Relaxed structures: BAs

Shear strain was applied to BAs between [001] and [110]. The strain is the decrease of the right angle between them, in hundredths of a radian. Only the atoms relaxed in the strained cells.

BAs (F-43m), +1.12% shear strain between [001] and [110], relaxed in PBEsol (VASP):
{"group": "Cm", "cell": {"a": 5.821, "b": 3.378, "c": 3.378, "beta": 124.84}, "sites": [["As", "2a", 0, 0, 0.9993], ["B", "2a", 0.25, 0.5, 0.2507]]}

BAs (F-43m), +2.25% shear strain between [001] and [110], relaxed in PBEsol (VASP):
{"group": "Cm", "cell": {"a": 5.789, "b": 3.378, "c": 3.379, "beta": 124.4}, "sites": [["As", "2a", 0.0001, 0, 0.9985], ["B", "2a", 0.2499, 0.5, 0.2515]]}

BAs (F-43m), +3.38% shear strain between [001] and [110], relaxed in PBEsol (VASP):
{"group": "Cm", "cell": {"a": 5.758, "b": 3.378, "c": 3.379, "beta": 123.97}, "sites": [["As", "2a", 0.0001, 0, 0.9978], ["B", "2a", 0.2499, 0.5, 0.2522]]}
